Relaxed structures: Cd3Zn2Te5

In Cd3Zn2Te5, every Zn atom was replaced by Mg or Hg. Each began in the structure of Cd3Zn2Te5, and the atoms and the lattice relaxed within its symmetry.

Cd3Mg2Te5 (I-4m2), relaxed in r2SCAN (our DFT code):
{"group": "I-4m2", "cell": {"a": 4.619, "c": 32.494}, "sites": [["Cd", "2b", 0, 0, 0.5], ["Cd", "4e", 0, 0, 0.3007], ["Mg", "4e", 0, 0, 0.0996], ["Te", "2d", 0, 0.5, 0.75], ["Te", "4f", 0, 0.5, 0.1483], ["Te", "4f", 0, 0.5, 0.551]]}

Cd3Hg2Te5 (I-4m2), relaxed in r2SCAN (our DFT code):
{"group": "I-4m2", "cell": {"a": 4.648, "c": 32.734}, "sites": [["Cd", "2b", 0, 0, 0.5], ["Cd", "4e", 0, 0, 0.2999], ["Hg", "4e", 0, 0, 0.1], ["Te", "2d", 0, 0.5, 0.75], ["Te", "4f", 0, 0.5, 0.1503], ["Te", "4f", 0, 0.5, 0.5498]]}

Cd3Hg2Te5 (I-4m2), relaxed in PBEsol (VASP):
{"group": "I-4m2", "cell": {"a": 4.606, "c": 32.409}, "sites": [["Cd", "2b", 0, 0, 0.5], ["Cd", "4e", 0, 0, 0.2999], ["Hg", "4e", 0, 0, 0.1001], ["Te", "2d", 0, 0.5, 0.75], ["Te", "4f", 0, 0.5, 0.1503], ["Te", "4f", 0, 0.5, 0.5498]]}
